Relaxed structures: InAlPSb

Biaxial strain was applied to InAlPSb in the (0001) plane. Positive strain is tensile. Indices refer to the conventional cell of the ordered crystal (R3m). The atoms and the rest of the lattice relaxed, so that the only stress is the imposed one.

InAlPSb (R3m), -2% biaxial strain in the (0001) plane, relaxed in LDA (VASP):
{"group": "R3m", "cell": {"a": 4.103, "c": 21.193}, "sites": [["Al", "3a", 0, 0, 0.993], ["In", "3a", 0, 0, 0.5104], ["P", "3a", 0, 0, 0.6294], ["Sb", "3a", 0, 0, 0.1173]]}

InAlPSb (R3m), -1% biaxial strain in the (0001) plane, relaxed in LDA (VASP):
{"group": "R3m", "cell": {"a": 4.145, "c": 21.051}, "sites": [["Al", "3a", 0, 0, 0.0073], ["In", "3a", 0, 0, 0.4903], ["P", "3a", 0, 0, 0.3704], ["Sb", "3a", 0, 0, 0.8821]]}

InAlPSb (R3m), +1% biaxial strain in the (0001) plane, relaxed in LDA (VASP):
{"group": "R3m", "cell": {"a": 4.229, "c": 20.799}, "sites": [["Al", "3a", 0, 0, 0.0077], ["In", "3a", 0, 0, 0.4915], ["P", "3a", 0, 0, 0.3699], ["Sb", "3a", 0, 0, 0.8809]]}

InAlPSb (R3m), +2% biaxial strain in the (0001) plane, relaxed in LDA (VASP):
{"group": "R3m", "cell": {"a": 4.27, "c": 20.682}, "sites": [["Al", "3a", 0, 0, 0.0079], ["In", "3a", 0, 0, 0.4921], ["P", "3a", 0, 0, 0.3696], ["Sb", "3a", 0, 0, 0.8803]]}

InAlPSb (R3m), +2% biaxial strain in the (0001) plane, other dimensions held, relaxed in LDA (VASP):
{"group": "R3m", "cell": {"a": 4.27, "c": 20.92}, "sites": [["Al", "3a", 0, 0, 0.0075], ["In", "3a", 0, 0, 0.4919], ["P", "3a", 0, 0, 0.3701], ["Sb", "3a", 0, 0, 0.8805]]}
